Relaxed structures: KMnF4

One point defect at a time was put into KMnF4: K interstitial; O interstitial. The perfect cell has 24 atoms. Its lattice was held, and the atoms relaxed.

KMnF4 (P21/c), spin-polarized, relaxed in r2SCAN:
{"group": "P2_1/c", "cell": {"a": 5.744, "b": 7.67, "c": 7.722, "beta": 90.61}, "sites": [["F", "4e", 0.0961, 0.5196, 0.2329], ["F", "4e", 0.1193, 0.2301, 0.0018], ["F", "4e", 0.2901, 0.5776, 0.5551], ["F", "4e", 0.2911, 0.5622, 0.9346], ["K", "4e", 0.4868, 0.1933, 0.2468], ["Mn", "2a", 0, 0, 0], ["Mn", "2c", 0, 0, 0.5]]}

A neutral K interstitial in KMnF4 (P21/c), 24-atom cell, spin-polarized, relaxed in r2SCAN:
25
Lattice="5.7438 0 -0.0093 0 7.6697 0 -0.0696 0 7.7218" pbc="T T T"
Mn 0.172 3.746 0.032
Mn 5.58 7.611 0.073
F 4.986 5.67 0.327
F 4.217 3.161 0.406
F 1.524 7.052 0.456
F 5.265 0.542 1.856
K 2.661 1.526 1.907
F 0.745 3.61 1.884
K 2.915 5.23 1.95
F 4.086 3.235 3.416
F 1.541 7.071 3.395
F 5.023 5.758 3.581
Mn 0.104 3.767 3.819
Mn 5.575 7.619 3.755
F 3.877 0.524 4.165
F 0.642 1.72 4.163
F 1.806 4.417 4.313
K 2.055 0.163 5.782
K 3.083 2.685 5.769
F 5.376 3.813 5.838
K 3.592 5.542 5.798
F 5.582 7.096 5.879
F 1.775 4.392 7.313
F 3.834 0.519 7.402
F 0.756 1.766 7.361

A neutral K interstitial in KMnF4 (P21/c), 24-atom cell, spin-polarized, relaxed in PBEsol:
25
Lattice="5.7558 0 -0.0151 0 7.6936 0 -0.0775 0 7.7309" pbc="T T T"
Mn 0.178 3.767 0.035
Mn 5.582 7.626 0.057
F 4.998 5.664 0.28
F 4.242 3.171 0.412
F 1.531 7.081 0.432
F 5.249 0.441 1.863
K 2.668 1.517 1.901
F 0.743 3.647 1.923
K 2.926 5.258 1.931
F 4.134 3.246 3.419
F 1.535 7.083 3.439
F 5.042 5.727 3.607
Mn 0.108 3.77 3.829
Mn 5.567 7.625 3.763
F 0.613 1.749 4.137
F 3.863 0.507 4.164
F 1.804 4.36 4.301
K 2.021 0.251 5.789
K 3.16 2.713 5.804
F 5.382 3.86 5.803
K 3.574 5.61 5.787
F 5.587 7.148 5.866
F 1.781 4.394 7.324
F 3.821 0.522 7.398
F 0.734 1.804 7.402

A neutral O interstitial in KMnF4 (P21/c), 24-atom cell, spin-polarized, relaxed in r2SCAN:
25
Lattice="5.7438 0 -0.0093 0 7.6697 0 -0.0696 0 7.7218" pbc="T T T"
F 0.601 1.706 0.007
Mn 5.743 3.763 -0.01
Mn 5.658 7.598 0.033
F 5.006 5.806 0.07
F 4.058 3.289 0.476
F 1.555 7.005 0.496
F 0.558 3.857 1.792
K 2.668 1.452 1.876
K 2.894 5.273 1.933
F 5.015 0.148 2.012
F 1.52 7.118 3.237
F 4.035 3.155 3.414
F 4.995 5.51 3.747
Mn 5.703 3.759 3.814
Mn 5.611 7.609 3.78
F 0.613 1.997 3.874
F 1.619 4.362 4.256
F 3.937 0.344 4.352
O 0.313 7.433 5.648
F 1.69 0.166 5.717
K 2.854 2.388 5.749
K 3.164 5.819 5.8
F 5.132 3.716 5.9
F 1.604 4.245 7.22
F 3.933 0.481 7.274

A neutral O interstitial in KMnF4 (P21/c), 24-atom cell, spin-polarized, relaxed in PBEsol:
25
Lattice="5.7558 0 -0.0151 0 7.6936 0 -0.0775 0 7.7309" pbc="T T T"
Mn 5.663 7.621 0.028
F 0.569 1.696 0.095
F 4.061 3.331 0.462
F 1.546 7.023 0.5
F 0.525 3.937 1.781
K 2.702 1.436 1.868
K 2.896 5.296 1.936
F 4.995 0.044 2.023
F 1.52 7.148 3.26
F 4.036 3.184 3.407
F 0.594 2.011 3.8
Mn 5.713 3.768 3.803
F 5.022 5.517 3.808
Mn 5.62 7.63 3.791
F 1.624 4.35 4.251
F 3.947 0.335 4.366
F 1.713 0.178 5.738
K 2.882 2.395 5.738
O 0.303 7.583 5.652
K 3.147 5.83 5.795
F 5.164 3.67 5.903
F 1.605 4.222 7.225
F 3.929 0.489 7.293
Mn 5.677 3.774 7.71
F 4.955 5.838 7.714
